Relaxed structures: Te

A uniaxial stress strained pure Te along [11-20]. Positive strain is tensile. The atoms and the rest of the lattice relaxed, so that the only stress is the imposed one.

Te (P3221), relaxed in AM05 (ABINIT):
{"group": "P3_221", "cell": {"a": 4.345, "c": 5.933}, "sites": [["Te", "3b", 0, 0.2836, "5/6"]]}

Te (P3221), -1.6% uniaxial strain along [11-20], relaxed in PBEsol (GPAW):
{"group": "C2", "cell": {"a": 7.47, "b": 4.227, "c": 5.978, "beta": 90.46}, "sites": [["Te", "2a", 0, 0.7125, 0], ["Te", "4c", 0.1423, 0.1438, 0.6668]]}

Te (P3221), -1.6% uniaxial strain along [11-20], relaxed in WC (SIESTA):
{"group": "C2", "cell": {"a": 7.452, "b": 4.214, "c": 6.041, "beta": 90.57}, "sites": [["Te", "2a", 0, 0.6995, 0], ["Te", "4c", 0.1495, 0.1502, 0.6668]]}

Te (P3221), -0.8% uniaxial strain along [11-20], relaxed in PBEsol (GPAW):
{"group": "C2", "cell": {"a": 7.456, "b": 4.262, "c": 5.965, "beta": 90.23}, "sites": [["Te", "2a", 0, 0.7138, 0], ["Te", "4c", 0.1424, 0.1431, 0.6667]]}

Te (P3221), -0.8% uniaxial strain along [11-20], relaxed in WC (SIESTA):
{"group": "C2", "cell": {"a": 7.436, "b": 4.249, "c": 6.025, "beta": 90.29}, "sites": [["Te", "2a", 0, 0.7, 0], ["Te", "4c", 0.1495, 0.15, 0.6667]]}

Te (P3221), +0.8% uniaxial strain along [11-20], relaxed in PBEsol (GPAW):
{"group": "C2", "cell": {"a": 7.428, "b": 4.33, "c": 5.937, "beta": 90.23}, "sites": [["Te", "2a", 0, 0.2837, 0], ["Te", "4c", 0.1425, 0.8581, 0.3334]]}

Te (P3221), +0.8% uniaxial strain along [11-20], relaxed in WC (SIESTA):
{"group": "C2", "cell": {"a": 7.399, "b": 4.317, "c": 5.996, "beta": 90.31}, "sites": [["Te", "2a", 0, 0.2983, 0], ["Te", "4c", 0.1497, 0.8509, 0.3335]]}

Te (P3221), +1.6% uniaxial strain along [11-20], relaxed in PBEsol (GPAW):
{"group": "C2", "cell": {"a": 7.413, "b": 4.365, "c": 5.924, "beta": 90.47}, "sites": [["Te", "2a", 0, 0.2825, 0], ["Te", "4c", 0.1426, 0.8588, 0.3335]]}

Te (P3221), +1.6% uniaxial strain along [11-20], relaxed in AM05 (ABINIT):
{"group": "C2", "cell": {"a": 7.501, "b": 4.415, "c": 5.908, "beta": 90.44}, "sites": [["Te", "2a", 0, 0.2802, 0], ["Te", "4c", 0.1418, 0.8599, 0.3335]]}

Te (P3221), +1.6% uniaxial strain along [11-20], relaxed in WC (SIESTA):
{"group": "C2", "cell": {"a": 7.382, "b": 4.351, "c": 5.982, "beta": 90.57}, "sites": [["Te", "2a", 0, 0.2966, 0], ["Te", "4c", 0.1499, 0.8517, 0.3336]]}

Te (P3221), +1.6% uniaxial strain along [11-20], other dimensions held, relaxed in PBEsol (GPAW):
{"group": "C2", "cell": {"a": 7.441, "b": 4.365, "c": 5.951, "beta": 90.0}, "sites": [["Te", "2b", 0, 0.7202, 0.5], ["Te", "4c", 0.1419, 0.1399, 0.167]]}

Te (P3221), +1.6% uniaxial strain along [11-20], other dimensions held, relaxed in WC (SIESTA):
{"group": "C2", "cell": {"a": 7.418, "b": 4.351, "c": 6.012, "beta": 90.0}, "sites": [["Te", "2b", 0, 0.7055, 0.5], ["Te", "4c", 0.1491, 0.1472, 0.1671]]}
